Relaxed structures from a DFT study of interstitial C in MoS2 (P63/mmc)

They can include metastable forms and reference structures, such as a clean host or a free molecule. Learned potentials proposed many of the starting structures, and made any amorphous part.

A periodic cell (CMo18S36, charge -1, net moment 1 μB), relaxed in HSE06:
55
Lattice="9.5196 0 0 4.7598 8.2442 0 0 0 12.4361" pbc="T T T"
S 1.59 0.909 1.495
S 4.756 0.907 1.505
S 7.927 0.907 1.494
S 3.181 3.656 1.501
S 6.341 3.655 1.501
S 9.519 3.663 1.491
S 4.759 6.397 1.501
S 7.934 6.41 1.494
S 11.099 6.41 1.494
Mo 3.168 1.822 3.034
Mo 6.34 1.819 3.032
Mo 9.514 1.821 3.026
Mo 4.758 4.567 3.039
Mo 7.925 4.579 3.021
Mo 11.108 4.577 3.019
Mo 6.346 7.314 3.024
Mo 9.514 7.317 3.038
Mo 12.685 7.313 3.023
S 1.595 0.892 4.546
S 7.92 0.891 4.544
S 9.52 3.693 4.525
S 4.758 0.909 4.574
S 3.168 3.659 4.572
S 6.353 3.655 4.572
S 4.758 6.406 4.569
S 7.927 6.404 4.569
S 11.108 6.404 4.569
S 9.525 2.033 6.732
S 3.124 1.82 7.895
S 6.394 1.817 7.896
S 4.761 4.578 7.87
S 7.951 4.558 7.887
S 11.091 4.564 7.889
S 9.518 7.328 7.876
S 6.334 7.373 7.897
S 12.708 7.375 7.895
C 9.518 1.777 8.357
Mo 4.761 0.92 9.411
Mo 3.179 3.666 9.405
Mo 6.351 3.663 9.406
Mo 4.765 6.414 9.409
Mo 7.932 6.414 9.413
Mo 11.113 6.417 9.412
Mo 1.572 0.931 9.492
Mo 7.956 0.931 9.491
Mo 9.525 3.636 9.459
S 4.762 4.578 10.932
S 7.922 4.582 10.948
S 11.12 4.586 10.948
S 9.52 7.327 10.931
S 3.196 1.849 10.961
S 6.322 1.845 10.961
S 6.346 7.299 10.96
S 12.695 7.299 10.96
S 9.521 1.838 11.053

A periodic cell (CMo18S36, charge -2), relaxed in HSE06:
55
Lattice="9.5196 0 0 4.7598 8.2442 0 0 0 12.4361" pbc="T T T"
S 1.59 0.907 1.492
S 4.758 0.904 1.495
S 7.929 0.906 1.492
S 3.174 3.66 1.501
S 6.344 3.659 1.501
S 9.52 3.66 1.491
S 4.758 6.402 1.502
S 7.934 6.404 1.495
S 11.1 6.405 1.497
Mo 3.171 1.82 3.023
Mo 6.34 1.816 3.025
Mo 9.516 1.821 3.03
Mo 4.755 4.568 3.034
Mo 7.934 4.575 3.024
Mo 11.098 4.572 3.025
Mo 6.349 7.317 3.024
Mo 9.512 7.316 3.035
Mo 12.683 7.317 3.025
S 1.609 0.896 4.543
S 7.914 0.897 4.545
S 9.52 3.68 4.548
S 4.758 0.906 4.572
S 6.352 3.65 4.569
S 3.168 3.654 4.571
S 4.757 6.41 4.569
S 7.929 6.402 4.571
S 11.102 6.404 4.572
S 9.533 1.841 6.687
S 3.118 1.824 7.895
S 6.4 1.823 7.893
S 7.974 4.547 7.895
S 11.067 4.546 7.896
S 4.762 4.589 7.866
S 9.516 7.332 7.879
S 6.332 7.39 7.896
S 12.709 7.387 7.892
C 9.518 1.838 8.351
Mo 4.763 0.929 9.411
Mo 3.18 3.674 9.401
Mo 6.352 3.672 9.402
Mo 4.763 6.425 9.404
Mo 7.928 6.417 9.415
Mo 11.115 6.419 9.411
Mo 1.562 0.941 9.498
Mo 7.965 0.941 9.491
Mo 9.521 3.641 9.496
S 4.762 4.586 10.928
S 9.52 7.332 10.928
S 3.2 1.858 10.958
S 6.322 1.854 10.957
S 7.906 4.595 10.958
S 11.138 4.596 10.956
S 6.343 7.308 10.96
S 12.695 7.306 10.958
S 9.518 1.837 11.069

A periodic cell (CMo18S36, charge +2), relaxed in HSE06:
55
Lattice="9.5196 0 0 4.7598 8.2442 0 0 0 12.4361" pbc="T T T"
S 1.58 0.914 1.572
S 4.751 0.918 1.576
S 7.922 0.918 1.571
S 3.164 3.668 1.571
S 6.335 3.667 1.571
S 9.509 3.673 1.574
S 4.748 6.415 1.572
S 7.921 6.415 1.572
S 11.097 6.418 1.575
Mo 3.163 1.834 3.106
Mo 6.333 1.832 3.106
Mo 9.504 1.83 3.098
Mo 4.744 4.58 3.106
Mo 7.912 4.584 3.105
Mo 11.097 4.582 3.105
Mo 6.331 7.319 3.108
Mo 9.505 7.325 3.11
Mo 12.68 7.329 3.108
S 1.581 0.909 4.619
S 4.753 0.921 4.638
S 7.928 0.923 4.638
S 3.167 3.672 4.638
S 6.333 3.67 4.638
S 9.506 3.677 4.624
S 4.748 6.41 4.64
S 7.921 6.411 4.642
S 11.1 6.416 4.64
S 10.096 2.103 7.04
S 3.295 1.85 7.803
S 4.77 4.576 7.811
S 7.906 4.557 7.781
S 11.178 4.66 7.802
S 6.324 7.293 7.779
S 9.538 7.333 7.814
S 6.348 1.802 7.863
S 12.673 7.336 7.857
C 9.185 1.645 8.251
Mo 1.566 0.953 9.23
Mo 9.545 3.622 9.245
Mo 3.194 3.672 9.349
Mo 7.935 6.404 9.31
Mo 4.757 0.908 9.384
Mo 6.343 3.658 9.357
Mo 4.757 6.402 9.351
Mo 11.102 6.406 9.379
Mo 7.879 0.88 9.467
S 7.975 4.56 10.827
S 6.356 7.359 10.818
S 3.111 1.819 10.857
S 9.568 1.848 10.898
S 6.291 1.855 10.948
S 11.075 4.528 10.862
S 4.766 4.578 10.892
S 9.479 7.294 10.898
S 12.691 7.255 10.943

A periodic cell (CMo18S36, net moment 2 μB), relaxed in HSE06:
55
Lattice="9.5196 0 0 4.7598 8.2442 0 0 0 12.4361" pbc="T T T"
S 1.588 0.907 1.505
S 4.758 0.903 1.506
S 7.929 0.906 1.505
S 3.179 3.66 1.506
S 6.34 3.659 1.506
S 9.519 3.659 1.504
S 4.759 6.399 1.507
S 7.934 6.406 1.505
S 11.101 6.406 1.506
Mo 3.175 1.824 3.034
Mo 6.335 1.824 3.034
Mo 9.514 1.82 3.037
Mo 4.757 4.57 3.047
Mo 7.923 4.574 3.034
Mo 11.108 4.573 3.034
Mo 6.344 7.31 3.035
Mo 9.514 7.316 3.046
Mo 12.687 7.309 3.035
S 1.608 0.895 4.546
S 7.91 0.894 4.548
S 9.519 3.684 4.545
S 4.759 0.911 4.576
S 3.173 3.657 4.578
S 6.347 3.656 4.578
S 4.76 6.404 4.579
S 7.928 6.402 4.577
S 11.108 6.401 4.577
S 9.526 1.839 6.731
S 3.144 1.832 7.886
S 6.375 1.833 7.886
S 4.76 4.587 7.868
S 7.953 4.564 7.884
S 11.087 4.564 7.885
S 9.519 7.335 7.865
S 6.337 7.362 7.885
S 12.704 7.362 7.886
C 9.516 1.831 8.344
Mo 4.763 0.923 9.404
Mo 3.177 3.674 9.405
Mo 6.351 3.674 9.405
Mo 4.765 6.422 9.405
Mo 7.938 6.422 9.404
Mo 11.108 6.423 9.404
Mo 1.578 0.933 9.463
Mo 7.95 0.933 9.462
Mo 9.524 3.658 9.462
S 4.762 4.587 10.934
S 9.521 7.335 10.931
S 3.189 1.845 10.951
S 6.331 1.844 10.95
S 9.52 1.838 11.03
S 7.921 4.596 10.95
S 11.12 4.595 10.95
S 6.35 7.317 10.952
S 12.691 7.317 10.95

A periodic cell (CMo18S36, charge +1, net moment 1 μB), relaxed in DD-RSH-CAM:
55
Lattice="9.5196 0 0 4.7598 8.2442 0 0 0 12.4361" pbc="T T T"
S 1.584 0.911 1.526
S 4.759 0.906 1.533
S 7.931 0.907 1.526
S 3.186 3.648 1.516
S 6.333 3.646 1.515
S 9.518 3.666 1.502
S 4.761 6.401 1.528
S 7.925 6.422 1.513
S 11.113 6.421 1.516
Mo 9.511 1.832 3.047
Mo 7.913 4.585 3.024
Mo 11.115 4.58 3.026
Mo 3.166 1.819 3.061
Mo 6.343 1.82 3.062
Mo 4.756 4.564 3.057
Mo 6.337 7.32 3.058
Mo 9.513 7.314 3.056
Mo 12.693 7.318 3.059
S 9.511 3.718 4.511
S 1.58 0.913 4.589
S 4.758 0.904 4.592
S 7.937 0.913 4.59
S 3.169 3.66 4.585
S 6.353 3.66 4.585
S 4.761 6.399 4.594
S 7.925 6.404 4.584
S 11.111 6.399 4.582
S 9.553 2.438 6.96
S 7.864 4.619 7.831
S 11.169 4.605 7.84
S 3.132 1.799 7.881
S 6.363 1.805 7.874
S 4.757 4.582 7.854
S 9.518 7.331 7.85
S 12.712 7.346 7.886
S 6.335 7.351 7.878
C 9.547 1.596 8.345
Mo 9.523 3.608 9.287
Mo 4.759 0.91 9.402
Mo 3.183 3.649 9.38
Mo 6.34 3.656 9.376
Mo 4.775 6.405 9.413
Mo 7.933 6.411 9.392
Mo 11.109 6.415 9.387
Mo 1.59 0.873 9.484
Mo 7.937 0.889 9.46
S 6.326 1.838 10.943
S 7.96 4.541 10.868
S 11.074 4.544 10.869
S 4.761 4.56 10.922
S 9.519 7.31 10.927
S 3.194 1.841 10.955
S 9.516 1.846 10.986
S 6.361 7.271 10.974
S 12.684 7.289 10.956

A periodic cell (CMo18S36), relaxed in DD-RSH-CAM:
55
Lattice="9.5196 0 0 4.7598 8.2442 0 0 0 12.4361" pbc="T T T"
S 1.586 0.912 1.525
S 4.757 0.908 1.532
S 7.932 0.909 1.524
S 3.186 3.648 1.516
S 6.335 3.647 1.516
S 9.518 3.666 1.503
S 4.759 6.401 1.528
S 7.926 6.421 1.513
S 11.11 6.421 1.511
Mo 7.916 4.585 3.028
Mo 11.116 4.583 3.026
Mo 3.165 1.822 3.063
Mo 6.343 1.819 3.062
Mo 9.514 1.832 3.05
Mo 4.757 4.564 3.058
Mo 6.34 7.321 3.057
Mo 9.515 7.315 3.056
Mo 12.691 7.318 3.056
S 9.52 3.717 4.518
S 1.577 0.911 4.593
S 4.759 0.903 4.595
S 7.937 0.907 4.589
S 3.167 3.661 4.588
S 6.354 3.658 4.588
S 4.76 6.4 4.593
S 7.926 6.404 4.585
S 11.11 6.401 4.585
S 9.528 2.43 6.934
S 4.761 4.577 7.85
S 7.877 4.61 7.829
S 11.166 4.625 7.839
S 3.124 1.802 7.877
S 6.387 1.796 7.88
S 9.521 7.331 7.857
S 6.328 7.353 7.878
S 12.715 7.356 7.886
C 9.518 1.59 8.344
Mo 9.528 3.599 9.279
Mo 4.756 0.914 9.401
Mo 6.345 3.65 9.375
Mo 3.184 3.656 9.376
Mo 4.767 6.399 9.409
Mo 7.925 6.411 9.389
Mo 11.119 6.417 9.396
Mo 1.588 0.882 9.481
Mo 7.939 0.886 9.485
S 6.319 1.844 10.949
S 7.967 4.54 10.862
S 11.074 4.541 10.867
S 4.764 4.555 10.919
S 9.516 7.312 10.922
S 3.193 1.849 10.95
S 9.525 1.854 10.994
S 6.357 7.268 10.967
S 12.692 7.276 10.968

A periodic cell (CMo18S36, charge -1, net moment 1 μB), relaxed in DD-RSH-CAM:
55
Lattice="9.5196 0 0 4.7598 8.2442 0 0 0 12.4361" pbc="T T T"
S 1.591 0.909 1.496
S 4.756 0.907 1.505
S 7.927 0.907 1.494
S 3.181 3.656 1.502
S 6.341 3.655 1.501
S 9.519 3.663 1.491
S 4.76 6.398 1.501
S 7.934 6.411 1.495
S 11.1 6.41 1.494
Mo 3.168 1.822 3.034
Mo 6.34 1.819 3.032
Mo 9.514 1.82 3.026
Mo 4.758 4.567 3.039
Mo 7.925 4.579 3.021
Mo 11.108 4.577 3.02
Mo 6.347 7.315 3.025
Mo 9.514 7.317 3.039
Mo 12.684 7.313 3.023
S 1.594 0.893 4.547
S 7.92 0.891 4.544
S 9.52 3.693 4.526
S 4.758 0.909 4.574
S 3.168 3.66 4.572
S 6.353 3.655 4.572
S 4.759 6.407 4.569
S 7.927 6.404 4.569
S 11.108 6.404 4.569
S 9.524 2.032 6.731
S 3.124 1.82 7.894
S 6.393 1.817 7.896
S 4.761 4.578 7.87
S 7.95 4.558 7.888
S 11.091 4.563 7.89
S 9.518 7.327 7.877
S 6.335 7.373 7.897
S 12.708 7.374 7.895
C 9.518 1.775 8.355
Mo 4.761 0.92 9.411
Mo 3.179 3.666 9.404
Mo 6.351 3.663 9.405
Mo 4.765 6.415 9.408
Mo 7.931 6.414 9.413
Mo 11.114 6.417 9.412
Mo 1.572 0.932 9.492
Mo 7.956 0.931 9.491
Mo 9.525 3.636 9.46
S 4.762 4.578 10.932
S 7.921 4.582 10.948
S 11.121 4.585 10.948
S 9.52 7.327 10.931
S 3.196 1.85 10.961
S 6.322 1.845 10.96
S 6.346 7.299 10.96
S 12.696 7.299 10.96
S 9.521 1.838 11.053

A periodic cell (CMo18S36, charge -2), relaxed in DD-RSH-CAM:
55
Lattice="9.5196 0 0 4.7598 8.2442 0 0 0 12.4361" pbc="T T T"
S 1.59 0.908 1.491
S 4.758 0.904 1.495
S 7.929 0.906 1.492
S 3.174 3.66 1.501
S 6.344 3.659 1.502
S 9.52 3.661 1.491
S 4.759 6.403 1.503
S 7.934 6.404 1.495
S 11.1 6.405 1.497
Mo 3.171 1.82 3.023
Mo 6.34 1.816 3.025
Mo 9.516 1.821 3.029
Mo 4.755 4.567 3.034
Mo 7.935 4.575 3.024
Mo 11.097 4.572 3.025
Mo 6.349 7.317 3.024
Mo 9.512 7.316 3.035
Mo 12.682 7.317 3.025
S 1.608 0.897 4.543
S 7.915 0.898 4.545
S 9.52 3.679 4.548
S 4.758 0.906 4.572
S 6.352 3.65 4.569
S 3.168 3.654 4.57
S 4.757 6.41 4.568
S 7.929 6.402 4.571
S 11.102 6.405 4.572
S 9.533 1.841 6.686
S 3.118 1.824 7.896
S 6.4 1.823 7.893
S 7.974 4.547 7.895
S 11.067 4.546 7.897
S 4.762 4.589 7.866
S 9.515 7.332 7.88
S 6.332 7.389 7.896
S 12.709 7.387 7.893
C 9.518 1.838 8.35
Mo 4.763 0.93 9.411
Mo 3.181 3.674 9.4
Mo 6.352 3.672 9.402
Mo 4.763 6.425 9.404
Mo 7.927 6.417 9.416
Mo 11.115 6.419 9.411
Mo 1.562 0.941 9.498
Mo 7.966 0.941 9.491
Mo 9.521 3.641 9.497
S 4.762 4.586 10.927
S 9.52 7.332 10.928
S 3.2 1.858 10.958
S 6.322 1.853 10.956
S 7.906 4.594 10.957
S 11.138 4.595 10.955
S 6.343 7.308 10.96
S 12.695 7.306 10.957
S 9.517 1.837 11.069

A periodic cell (CMo18S36, charge +2), relaxed in DD-RSH-CAM:
55
Lattice="9.5196 0 0 4.7598 8.2442 0 0 0 12.4361" pbc="T T T"
S 1.581 0.914 1.571
S 4.751 0.918 1.576
S 7.922 0.918 1.571
S 3.164 3.668 1.571
S 6.335 3.667 1.571
S 9.509 3.673 1.574
S 4.748 6.415 1.572
S 7.921 6.415 1.573
S 11.097 6.418 1.576
Mo 3.163 1.834 3.105
Mo 6.333 1.832 3.106
Mo 9.504 1.83 3.097
Mo 4.744 4.58 3.106
Mo 7.912 4.584 3.105
Mo 11.097 4.582 3.105
Mo 6.331 7.319 3.108
Mo 9.505 7.325 3.11
Mo 12.68 7.329 3.108
S 1.581 0.91 4.617
S 4.753 0.921 4.638
S 7.928 0.923 4.637
S 3.167 3.672 4.637
S 6.333 3.671 4.638
S 9.506 3.676 4.623
S 4.749 6.41 4.639
S 7.921 6.411 4.642
S 11.1 6.416 4.64
S 10.096 2.102 7.037
S 3.295 1.849 7.804
S 4.77 4.576 7.812
S 7.906 4.558 7.781
S 11.176 4.66 7.803
S 6.325 7.293 7.779
S 9.538 7.333 7.814
S 6.348 1.801 7.863
S 12.673 7.336 7.857
C 9.185 1.646 8.251
Mo 1.567 0.951 9.231
Mo 9.543 3.623 9.248
Mo 3.194 3.672 9.349
Mo 7.936 6.405 9.312
Mo 4.757 0.907 9.384
Mo 6.345 3.658 9.357
Mo 4.758 6.403 9.35
Mo 11.102 6.406 9.38
Mo 7.88 0.88 9.466
S 7.975 4.56 10.828
S 6.356 7.358 10.819
S 3.11 1.819 10.857
S 9.568 1.847 10.897
S 6.291 1.855 10.948
S 11.074 4.527 10.862
S 4.766 4.578 10.891
S 9.479 7.294 10.899
S 12.691 7.255 10.943

A periodic cell (CMo18S36, net moment 2 μB), relaxed in DD-RSH-CAM:
55
Lattice="9.5196 0 0 4.7598 8.2442 0 0 0 12.4361" pbc="T T T"
S 1.59 0.906 1.506
S 4.758 0.903 1.506
S 7.927 0.905 1.506
S 3.179 3.66 1.506
S 6.34 3.659 1.506
S 9.518 3.661 1.506
S 4.758 6.398 1.506
S 7.934 6.406 1.506
S 11.1 6.406 1.506
Mo 3.178 1.828 3.035
Mo 6.334 1.827 3.035
Mo 9.516 1.821 3.035
Mo 4.757 4.57 3.05
Mo 7.921 4.576 3.035
Mo 11.112 4.575 3.035
Mo 6.343 7.308 3.036
Mo 9.515 7.317 3.05
Mo 12.69 7.306 3.036
S 1.61 0.893 4.542
S 7.907 0.893 4.543
S 9.518 3.687 4.542
S 4.758 0.911 4.581
S 3.173 3.657 4.584
S 6.345 3.656 4.585
S 4.759 6.403 4.585
S 7.928 6.402 4.582
S 11.108 6.401 4.582
S 9.525 1.837 6.727
S 3.143 1.832 7.882
S 6.376 1.833 7.883
S 4.76 4.587 7.864
S 7.954 4.565 7.88
S 11.087 4.564 7.881
S 9.52 7.335 7.86
S 6.338 7.364 7.881
S 12.704 7.363 7.883
C 9.516 1.829 8.342
Mo 4.762 0.921 9.403
Mo 3.175 3.672 9.402
Mo 6.351 3.674 9.402
Mo 4.764 6.422 9.403
Mo 7.938 6.421 9.403
Mo 11.107 6.422 9.403
Mo 1.579 0.931 9.465
Mo 7.948 0.931 9.463
Mo 9.524 3.66 9.463
S 4.762 4.587 10.932
S 9.521 7.335 10.931
S 3.19 1.846 10.953
S 6.331 1.845 10.95
S 9.52 1.838 11.032
S 7.921 4.596 10.951
S 11.121 4.596 10.952
S 6.351 7.317 10.952
S 12.691 7.317 10.951
